Monoclinic Cd6S4TeSe from first principles

Cd6S4TeSe was modelled from Cd3S2Te (C2/m; itself made from CdS by substitution) by replacing 50% of the Te by Se in an ordered pattern.

The geometry is from r2SCAN (VASP, 450 eV cutoff) under symmetry constraints. Values from PBEsol (VASP) and the machine-learned potential PET-MAD-S 1.6 follow a separate relaxation.

Computing times, on virtual CPUs of a shared server
Method | k-points | One run
r2SCAN (VASP) | 8×4×8 | not given
r2SCAN (GPAW) | 8×4×8 | 14 min on 8 CPUs
PBEsol (VASP) | 8×4×8 | not given
LAK (VASP) | 8×4×8 | not given
HSE06 (VASP) | 4×2×4 | not given
PET-MAD-S 1.6 | n/a | under 1 s on 1 CPU
One run is the wall time to compute the 12-atom cell from scratch, at fixed geometry with those k-points, plus any analysis of its bands, orbitals and charges, which differs between methods.

The density of states is a broadened average over interpolated bands, and can be 20% or more from the value at the Fermi level itself. The formation energy's elemental references include the S8 molecule.

data_Cd6S4TeSe
_symmetry_space_group_name_H-M 'Cm'
_symmetry_Int_Tables_number 8
_cell_length_a 17.332
_cell_length_b 3.953
_cell_length_c 7.973
_cell_angle_alpha 90
_cell_angle_beta 103.09
_cell_angle_gamma 90
loop_
_atom_site_label
_atom_site_fract_x
_atom_site_fract_y
_atom_site_fract_z
S1 0.832 0 0.4211
S2 0.4988 0 0.736
S3 0.5002 0 0.263
S4 0.1699 0 0.584
Cd1 0.6588 0 0.8044
Cd2 0.6671 0 0.3547
Cd3 0.3434 0 0.1844
Cd4 0.3356 0 0.6608
Cd5 0.9966 0 0.4979
Cd6 0.9954 0 0.9947
Se1 0.8369 0 0.9185
Te1 0.1653 0 0.0806

Property | Method and value
Formation energy (eV/atom) | r2SCAN gives −0.618, PBEsol gives −0.452, PET-MAD-S 1.6 gives −0.653
Volume per atom (Å³) | r2SCAN gives 22.17, PBEsol gives 21.47, PET-MAD-S 1.6 gives 22.01
Bulk modulus (GPa) | PET-MAD-S 1.6 gives 63
Density of states within 0.4 eV of E_F (states/eV per atom) | r2SCAN gives 0.07, PBEsol gives 0.13

It has no band gap in r2SCAN, and the states at the Fermi level are mainly Te p and Cd s.

At 0 K, PET-MAD-S 1.6 finds no imaginary vibration in a supercell of 24 atoms.